Relaxed structures: BaGeP2O8

In BaGeP2O8, every O atom was replaced by S or Se. Each began in the structure of BaGeP2O8, and the atoms and the lattice relaxed within its symmetry.

BaGeP2O8 (C2/m), relaxed in PBEsol (our DFT code):
{"group": "C2/m", "cell": {"a": 7.976, "b": 5.099, "c": 7.692, "beta": 94.92}, "sites": [["Ba", "2a", 0, 0, 0], ["Ge", "2c", 0, 0, 0.5], ["O", "4i", 0.1839, 0.5, 0.1168], ["O", "4i", 0.2305, 0, 0.5477], ["O", "8j", 0.0179, 0.2521, 0.3213], ["P", "4i", 0.1309, 0.5, 0.302]]}

BaGeP2O8 (C2/m), relaxed in AM05 (VASP):
{"group": "C2/m", "cell": {"a": 8.058, "b": 5.113, "c": 7.737, "beta": 94.51}, "sites": [["Ba", "2a", 0, 0, 0], ["Ge", "2c", 0, 0, 0.5], ["O", "4i", 0.1851, 0.5, 0.1168], ["O", "4i", 0.2292, 0, 0.5512], ["O", "8j", 0.0215, 0.2526, 0.3216], ["P", "4i", 0.133, 0.5, 0.3015]]}

BaGeP2O8 (C2/m), relaxed in TM (VASP):
{"group": "C2/m", "cell": {"a": 7.853, "b": 5.123, "c": 7.697, "beta": 96.05}, "sites": [["Ba", "2a", 0, 0, 0], ["Ge", "2c", 0, 0, 0.5], ["O", "4i", 0.1805, 0.5, 0.1201], ["O", "4i", 0.2361, 0, 0.5409], ["O", "8j", 0.0095, 0.2531, 0.3202], ["P", "4i", 0.1247, 0.5, 0.3036]]}

BaGeP2O8 (C2/m), relaxed in HISS+SOC (our DFT code):
{"group": "C2/m", "cell": {"a": 8.024, "b": 5.054, "c": 7.717, "beta": 94.47}, "sites": [["Ba", "2a", 0, 0, 0], ["Ge", "2c", 0, 0, 0.5], ["O", "4i", 0.1835, 0.5, 0.1199], ["O", "4i", 0.2246, 0, 0.5556], ["O", "8j", 0.0249, 0.2529, 0.3268], ["P", "4i", 0.1339, 0.5, 0.3035]]}

BaGeP2O8 (C2/m), relaxed in vdW-DF-cx (SIESTA):
{"group": "C2/m", "cell": {"a": 7.794, "b": 5.158, "c": 7.664, "beta": 96.9}, "sites": [["Ba", "2a", 0, 0, 0], ["Ge", "2c", 0, 0, 0.5], ["O", "4i", 0.1785, 0.5, 0.1182], ["O", "4i", 0.2421, 0, 0.5322], ["O", "8j", 0.0002, 0.2537, 0.3159], ["P", "4i", 0.1207, 0.5, 0.3033]]}

BaGeP2S8 (C2/m), unstable to distortion according to a learned potential, relaxed in TM (VASP):
{"group": "C2/m", "cell": {"a": 9.613, "b": 6.472, "c": 8.955, "beta": 101.17}, "sites": [["Ba", "2a", 0, 0, 0], ["Ge", "2c", 0, 0, 0.5], ["P", "4i", 0.1125, 0.5, 0.3029], ["S", "4i", 0.1762, 0.5, 0.1027], ["S", "4i", 0.2473, 0, 0.4951], ["S", "8j", 0.0298, 0.2541, 0.7053]]}

BaGeP2S8 (C2/m), unstable to distortion according to a learned potential, relaxed in r2SCAN (our DFT code):
{"group": "C2/m", "cell": {"a": 9.727, "b": 6.517, "c": 9.12, "beta": 99.47}, "sites": [["Ba", "2a", 0, 0, 0], ["Ge", "2c", 0, 0, 0.5], ["P", "4i", 0.116, 0.5, 0.3008], ["S", "4i", 0.1785, 0.5, 0.1025], ["S", "4i", 0.2484, 0, 0.5042], ["S", "8j", 0.0211, 0.2519, 0.7027]]}

BaGeP2S8 (C2/m), unstable to distortion according to a learned potential, relaxed in HISS+SOC (our DFT code):
{"group": "C2/m", "cell": {"a": 9.617, "b": 6.454, "c": 9.098, "beta": 98.97}, "sites": [["Ba", "2a", 0, 0, 0], ["Ge", "2c", 0, 0, 0.5], ["P", "4i", 0.1179, 0.5, 0.3036], ["S", "4i", 0.1793, 0.5, 0.1051], ["S", "4i", 0.2463, 0, 0.5036], ["S", "8j", 0.0184, 0.25, 0.7]]}

BaGeP2S8 (C2/m), unstable to distortion according to a learned potential, relaxed in HSE06 (our DFT code):
{"group": "C2/m", "cell": {"a": 9.71, "b": 6.495, "c": 9.14, "beta": 98.89}, "sites": [["Ba", "2a", 0, 0, 0], ["Ge", "2c", 0, 0, 0.5], ["P", "4i", 0.1187, 0.5, 0.3027], ["S", "4i", 0.1795, 0.5, 0.1037], ["S", "4i", 0.2466, 0, 0.5044], ["S", "8j", 0.0177, 0.2502, 0.7009]]}

BaGeP2Se8 (C2/m), unstable to distortion according to a learned potential, relaxed in AM05 (VASP):
{"group": "C2/m", "cell": {"a": 10.565, "b": 6.815, "c": 9.317, "beta": 112.67}, "sites": [["Ba", "2a", 0, 0, 0], ["Ge", "2c", 0, 0, 0.5], ["P", "4i", 0.0903, 0.5, 0.3182], ["Se", "4i", 0.1675, 0.5, 0.1309], ["Se", "4i", 0.229, 0, 0.4572], ["Se", "8j", 0.0692, 0.2561, 0.7308]]}

BaGeP2Se8 (C2/m), unstable to distortion according to a learned potential, relaxed in TM (VASP):
{"group": "C2/m", "cell": {"a": 10.588, "b": 6.84, "c": 9.087, "beta": 113.78}, "sites": [["Ba", "2a", 0, 0, 0], ["Ge", "2c", 0, 0, 0.5], ["P", "4i", 0.0888, 0.5, 0.3269], ["Se", "4i", 0.1644, 0.5, 0.1343], ["Se", "4i", 0.2206, 0, 0.446], ["Se", "8j", 0.0759, 0.2599, 0.7304]]}

BaGeP2Se8 (C2/m), unstable to distortion according to a learned potential, relaxed in vdW-DF-cx (SIESTA):
{"group": "C2/m", "cell": {"a": 10.661, "b": 6.949, "c": 9.048, "beta": 116.03}, "sites": [["Ba", "2a", 0, 0, 0], ["Ge", "2c", 0, 0, 0.5], ["P", "4i", 0.0803, 0.5, 0.3228], ["Se", "4i", 0.1587, 0.5, 0.126], ["Se", "4i", 0.2209, 0, 0.4401], ["Se", "8j", 0.0907, 0.258, 0.7446]]}
